Relaxed structures: CsLaIn2I6

The amount of Cd in CsLaIn2I6 was varied, by putting it in place of one In atom (site 1 of 2) in cells of 40 and 20 atoms. In each cell the atoms and the lattice relaxed.

CsLaIn2I6 (R3), relaxed in PBEsol:
{"group": "R3", "cell": {"a": 8.587, "c": 22.666}, "sites": [["Cs", "3a", 0, 0, 0.0059], ["I", "9b", 0.0156, 0.3699, 0.2229], ["I", "9b", 0.0235, 0.5979, 0.0582], ["In", "3a", 0, 0, 0.2883], ["In", "3a", 0, 0, 0.8067], ["La", "3a", 0, 0, 0.482]]}

CsLaIn2I6 (R3), relaxed in HSE06:
{"group": "R3", "cell": {"a": 8.836, "c": 23.49}, "sites": [["Cs", "3a", 0, 0, 0.9995], ["I", "9b", 0.0386, 0.3528, 0.1125], ["I", "9b", 0.0831, 0.7144, 0.2714], ["In", "3a", 0, 0, 0.1968], ["In", "3a", 0, 0, 0.709], ["La", "3a", 0, 0, 0.5165]]}

Cd substituting for In (site 1 of 2) in CsLaIn2I6 (R3), 12.5% Cd, spin-polarized, relaxed in r2SCAN:
{"group": "R3", "cell": {"a": 17.424, "c": 23.182}, "sites": [["Cd", "3a", 0, 0, 0.2891], ["Cs", "3a", 0, 0, 0.003], ["Cs", "9b", 0.0142, 0.5088, 0.001], ["I", "9b", 0.0142, 0.3419, 0.8891], ["I", "9b", 0.0214, 0.8389, 0.8905], ["I", "9b", 0.0346, 0.1797, 0.7295], ["I", "9b", 0.0438, 0.6827, 0.7282], ["I", "9b", 0.1321, 0.4566, 0.725], ["I", "9b", 0.1555, 0.1448, 0.5582], ["I", "9b", 0.1574, 0.0446, 0.3907], ["I", "9b", 0.1665, 0.1535, 0.2166], ["In", "3a", 0, 0, 0.8069], ["In", "9b", 0.001, 0.5021, 0.8066], ["In", "9b", 0.0042, 0.5016, 0.2904], ["La", "3a", 0, 0, 0.4814], ["La", "9b", 0.1641, 0.3359, 0.816]]}

Cd substituting for In (site 1 of 2) in CsLaIn2I6 (R3), 12.5% Cd, spin-polarized, relaxed in PBEsol:
{"group": "R3", "cell": {"a": 17.044, "c": 22.62}, "sites": [["Cd", "3a", 0, 0, 0.2903], ["Cs", "3a", 0, 0, 0.0069], ["Cs", "9b", 0.0135, 0.5071, 0.0051], ["I", "9b", 0.0171, 0.3451, 0.8905], ["I", "9b", 0.0197, 0.8398, 0.8911], ["I", "9b", 0.039, 0.1788, 0.7286], ["I", "9b", 0.046, 0.6796, 0.7252], ["I", "9b", 0.1286, 0.454, 0.7238], ["I", "9b", 0.157, 0.1444, 0.5588], ["I", "9b", 0.1591, 0.0505, 0.3876], ["I", "9b", 0.1622, 0.1562, 0.2158], ["In", "3a", 0, 0, 0.809], ["In", "9b", 0.0004, 0.5017, 0.8078], ["In", "9b", 0.004, 0.5009, 0.2895], ["La", "3a", 0, 0, 0.4802], ["La", "9b", 0.1672, 0.3373, 0.816]]}

Cd substituting for In (site 1 of 2) in CsLaIn2I6 (R3), 12.5% Cd, spin-polarized, relaxed in HSE06:
{"group": "R3", "cell": {"a": 17.579, "c": 23.369}, "sites": [["Cd", "3a", 0, 0, 0.2888], ["Cs", "3a", 0, 0, 0.0023], ["Cs", "9b", 0.0115, 0.5067, 0.0009], ["I", "9b", 0.0159, 0.3435, 0.8883], ["I", "9b", 0.0222, 0.841, 0.8895], ["I", "9b", 0.0355, 0.184, 0.7309], ["I", "9b", 0.0424, 0.6864, 0.7299], ["I", "9b", 0.1381, 0.4572, 0.7266], ["I", "9b", 0.1533, 0.0384, 0.3911], ["I", "9b", 0.156, 0.1445, 0.5555], ["I", "9b", 0.1706, 0.1583, 0.2174], ["In", "3a", 0, 0, 0.8048], ["In", "9b", 0.0006, 0.5016, 0.8041], ["In", "9b", 0.004, 0.5015, 0.2913], ["La", "3a", 0, 0, 0.4813], ["La", "9b", 0.1647, 0.3358, 0.8175]]}

Cd substituting for In (site 1 of 2) in CsLaIn2I6 (R3), 25% Cd, spin-polarized, relaxed in r2SCAN:
20
Lattice="-8.6779 0 0 -4.3389 7.5153 0 4.3389 2.5051 -15.1698" pbc="T T T"
Cs -4.339 2.505 -14.637
Cd 0 5.01 -14.5
I -1.033 2.563 -12.456
I -6.042 5.339 -12.456
I -1.603 7.128 -12.456
La -4.339 7.515 -10.924
In -4.339 2.505 -10.679
I 1.801 1.668 -8.816
I -3.795 5.122 -8.816
I -6.684 8.241 -8.816
Cs 0 5.01 -8.359
In -4.339 7.515 -6.302
I -1.682 2.916 -5.22
I -6.023 4.601 -5.22
I -9.651 7.514 -5.22
La -4.339 2.505 -3.537
In -8.678 5.01 -3.108
I -3.188 0.333 -1.47
I -6.796 2.594 -1.47
I -3.033 4.588 -1.47

Cd substituting for In (site 1 of 2) in CsLaIn2I6 (R3), 25% Cd, spin-polarized, relaxed in PBEsol:
20
Lattice="-8.4815 0 0 -4.2408 7.3452 0 4.2408 2.4484 -14.947" pbc="T T T"
Cs -4.241 2.448 -14.784
Cd 0 4.897 -14.108
I -1.176 2.466 -12.38
I -5.789 5.094 -12.38
I -1.517 7.131 -12.38
La -4.241 7.345 -10.826
In -4.241 2.448 -10.702
I 1.739 1.678 -8.764
I -3.657 5 -8.764
I -6.564 8.012 -8.764
Cs 0 4.897 -7.914
In -4.241 7.345 -6.392
I -1.639 2.692 -5.063
I -5.752 4.58 -5.063
I -9.572 7.419 -5.063
La -4.241 2.448 -3.34
In -8.482 4.897 -3.12
I -6.612 2.905 -1.279
I -2.659 4.274 -1.279
I -7.692 7.511 -1.279
